Relaxed structures: In2AlGaS4

In In2AlGaS4, every S atom was replaced by O, Se or Te. Each began in the structure of In2AlGaS4, and the atoms and the lattice relaxed within its symmetry.

In2AlGaO4 (C2), unstable to distortion according to a learned potential, relaxed in r2SCAN (VASP):
{"group": "C2", "cell": {"a": 7.667, "b": 7.554, "c": 5.152, "beta": 117.92}, "sites": [["Al", "2a", 0, 0.0223, 0], ["Ga", "2b", 0, 0.9729, 0.5], ["In", "2a", 0, 0.6027, 0], ["In", "2b", 0, 0.396, 0.5], ["O", "4c", 0.1145, 0.136, 0.8189], ["O", "4c", 0.1218, 0.8671, 0.2999]]}

In2AlGaSe4 (C2), held on the lattice of In2AlGaS4, relaxed in PBEsol (our DFT code):
{"group": "C2", "cell": {"a": 9.802, "b": 8.008, "c": 5.926, "beta": 126.85}, "sites": [["Al", "2a", 0, 0.0012, 0], ["Ga", "2b", 0, 0.9984, 0.5], ["In", "2a", 0, 0.5299, 0], ["In", "2b", 0, 0.4709, 0.5], ["Se", "4c", 0.1688, 0.1686, 0.9195], ["Se", "4c", 0.1689, 0.8312, 0.4146]]}

In2AlGaSe4 (C2), held on the lattice of In2AlGaS4, relaxed in r2SCAN (VASP):
{"group": "C2", "cell": {"a": 9.926, "b": 8.274, "c": 5.921, "beta": 125.46}, "sites": [["Al", "2a", 0, 0.0032, 0], ["Ga", "2b", 0, 0.9963, 0.5], ["In", "2a", 0, 0.5524, 0], ["In", "2b", 0, 0.4483, 0.5], ["Se", "4c", 0.1623, 0.1624, 0.9089], ["Se", "4c", 0.1625, 0.8375, 0.4029]]}
